Relaxed structures: Cd3ZnSeTe3

In Cd3ZnSeTe3, every Cd atom was replaced by Mg, Mn or Pb. Each began in the structure of Cd3ZnSeTe3, and the atoms and the lattice relaxed within its symmetry.

Cd3ZnSeTe3 (P3m1), relaxed in r2SCAN (VASP):
{"group": "P3m1", "cell": {"a": 4.478, "c": 14.752}, "sites": [["Cd", "1a", 0, 0, 0.7625], ["Cd", "1c", "2/3", "1/3", 0.4981], ["Cd", "1c", "2/3", "1/3", 0.9971], ["Se", "1a", 0, 0, 0.9425], ["Te", "1a", 0, 0, 0.4251], ["Te", "1c", "2/3", "1/3", 0.1902], ["Te", "1c", "2/3", "1/3", 0.6897], ["Zn", "1a", 0, 0, 0.2448]]}

Cd3ZnSeTe3 (P3m1), relaxed in LDA (GPAW):
{"group": "P3m1", "cell": {"a": 4.364, "c": 14.395}, "sites": [["Cd", "1a", 0, 0, 0.762], ["Cd", "1c", "2/3", "1/3", 0.4985], ["Cd", "1c", "2/3", "1/3", 0.9973], ["Se", "1a", 0, 0, 0.9423], ["Te", "1a", 0, 0, 0.4254], ["Te", "1c", "2/3", "1/3", 0.1902], ["Te", "1c", "2/3", "1/3", 0.6894], ["Zn", "1a", 0, 0, 0.2449]]}

Cd3ZnSeTe3 (P3m1), relaxed in MS2 (GPAW):
{"group": "P3m1", "cell": {"a": 4.435, "c": 14.62}, "sites": [["Cd", "1a", 0, 0, 0.7614], ["Cd", "1c", "2/3", "1/3", 0.4981], ["Cd", "1c", "2/3", "1/3", 0.9978], ["Se", "1a", 0, 0, 0.9421], ["Te", "1a", 0, 0, 0.4255], ["Te", "1c", "2/3", "1/3", 0.1906], ["Te", "1c", "2/3", "1/3", 0.6891], ["Zn", "1a", 0, 0, 0.2453]]}

Mg3ZnSeTe3 (P3m1), relaxed in PBEsol (VASP):
{"group": "P3m1", "cell": {"a": 4.394, "c": 14.41}, "sites": [["Mg", "1a", 0, 0, 0.7654], ["Mg", "1c", "2/3", "1/3", 0.499], ["Mg", "1c", "2/3", "1/3", 0.9916], ["Se", "1a", 0, 0, 0.9435], ["Te", "1a", 0, 0, 0.4274], ["Te", "1c", "2/3", "1/3", 0.1863], ["Te", "1c", "2/3", "1/3", 0.6926], ["Zn", "1a", 0, 0, 0.2442]]}

Mg3ZnSeTe3 (P3m1), relaxed in MS2 (GPAW):
{"group": "P3m1", "cell": {"a": 4.4, "c": 14.446}, "sites": [["Mg", "1a", 0, 0, 0.7651], ["Mg", "1c", "2/3", "1/3", 0.4987], ["Mg", "1c", "2/3", "1/3", 0.9924], ["Se", "1a", 0, 0, 0.943], ["Te", "1a", 0, 0, 0.427], ["Te", "1c", "2/3", "1/3", 0.1871], ["Te", "1c", "2/3", "1/3", 0.6922], ["Zn", "1a", 0, 0, 0.2446]]}

Mn3ZnSeTe3 (P3m1), spin-polarized, relaxed in PBEsol (VASP):
{"group": "P3m1", "cell": {"a": 4.304, "c": 14.12}, "sites": [["Mn", "1a", 0, 0, 0.7659], ["Mn", "1c", "2/3", "1/3", 0.5023], ["Mn", "1c", "2/3", "1/3", 0.9886], ["Se", "1a", 0, 0, 0.9432], ["Te", "1a", 0, 0, 0.4315], ["Te", "1c", "2/3", "1/3", 0.1813], ["Te", "1c", "2/3", "1/3", 0.6933], ["Zn", "1a", 0, 0, 0.244]]}

Mn3ZnSeTe3 (P3m1), spin-polarized, relaxed in MS2 (GPAW):
{"group": "P3m1", "cell": {"a": 4.342, "c": 14.239}, "sites": [["Mn", "1a", 0, 0, 0.7642], ["Mn", "1c", "2/3", "1/3", 0.5005], ["Mn", "1c", "2/3", "1/3", 0.9916], ["Se", "1a", 0, 0, 0.9428], ["Te", "1a", 0, 0, 0.4299], ["Te", "1c", "2/3", "1/3", 0.1842], ["Te", "1c", "2/3", "1/3", 0.692], ["Zn", "1a", 0, 0, 0.2447]]}

Pb3ZnSeTe3 (P3m1), unstable to distortion according to a learned potential, relaxed in PBEsol (VASP):
{"group": "P3m1", "cell": {"a": 4.356, "c": 18.375}, "sites": [["Pb", "1a", 0, 0, 0.7667], ["Pb", "1c", "2/3", "1/3", 0.0188], ["Pb", "1c", "2/3", "1/3", 0.4883], ["Se", "1a", 0, 0, 0.9434], ["Te", "1a", 0, 0, 0.3982], ["Te", "1c", "2/3", "1/3", 0.2086], ["Te", "1c", "2/3", "1/3", 0.676], ["Zn", "1a", 0, 0, 0.2501]]}

Pb3ZnSeTe3 (P3m1), unstable to distortion according to a learned potential, relaxed in LDA (GPAW):
{"group": "P3m1", "cell": {"a": 4.279, "c": 18.206}, "sites": [["Pb", "1a", 0, 0, 0.767], ["Pb", "1c", "2/3", "1/3", 0.0196], ["Pb", "1c", "2/3", "1/3", 0.4882], ["Se", "1a", 0, 0, 0.943], ["Te", "1a", 0, 0, 0.3972], ["Te", "1c", "2/3", "1/3", 0.209], ["Te", "1c", "2/3", "1/3", 0.6755], ["Zn", "1a", 0, 0, 0.2504]]}

Pb3ZnSeTe3 (P3m1), unstable to distortion according to a learned potential, relaxed in MS2 (GPAW):
{"group": "P3m1", "cell": {"a": 4.317, "c": 18.803}, "sites": [["Pb", "1a", 0, 0, 0.7647], ["Pb", "1c", "2/3", "1/3", 0.0194], ["Pb", "1c", "2/3", "1/3", 0.4862], ["Se", "1a", 0, 0, 0.9441], ["Te", "1a", 0, 0, 0.3972], ["Te", "1c", "2/3", "1/3", 0.2114], ["Te", "1c", "2/3", "1/3", 0.6752], ["Zn", "1a", 0, 0, 0.2518]]}

Mn3ZnSeTe3 (P3m1), held on the lattice of Cd3ZnSeTe3, spin-polarized, relaxed in r2SCAN (VASP):
{"group": "P3m1", "cell": {"a": 4.479, "c": 14.747}, "sites": [["Mn", "1a", 0, 0, 0.7641], ["Mn", "1c", "2/3", "1/3", 0.5005], ["Mn", "1c", "2/3", "1/3", 0.9915], ["Se", "1a", 0, 0, 0.9413], ["Te", "1a", 0, 0, 0.4304], ["Te", "1c", "2/3", "1/3", 0.1842], ["Te", "1c", "2/3", "1/3", 0.6928], ["Zn", "1a", 0, 0, 0.2452]]}

Mn3ZnSeTe3 (P3m1), held on the lattice of Cd3ZnSeTe3, spin-polarized, relaxed in PBEsol (VASP):
{"group": "P3m1", "cell": {"a": 4.439, "c": 14.612}, "sites": [["Mn", "1a", 0, 0, 0.7644], ["Mn", "1c", "2/3", "1/3", 0.5014], ["Mn", "1c", "2/3", "1/3", 0.9902], ["Se", "1a", 0, 0, 0.9411], ["Te", "1a", 0, 0, 0.4319], ["Te", "1c", "2/3", "1/3", 0.1825], ["Te", "1c", "2/3", "1/3", 0.6931], ["Zn", "1a", 0, 0, 0.2453]]}

Mn3ZnSeTe3 (P3m1), held on the lattice of Cd3ZnSeTe3, spin-polarized, relaxed in MS2 (GPAW):
{"group": "P3m1", "cell": {"a": 4.436, "c": 14.614}, "sites": [["Mn", "1a", 0, 0, 0.7634], ["Mn", "1c", "2/3", "1/3", 0.5004], ["Mn", "1c", "2/3", "1/3", 0.9923], ["Se", "1a", 0, 0, 0.9412], ["Te", "1a", 0, 0, 0.4304], ["Te", "1c", "2/3", "1/3", 0.1847], ["Te", "1c", "2/3", "1/3", 0.692], ["Zn", "1a", 0, 0, 0.2457]]}
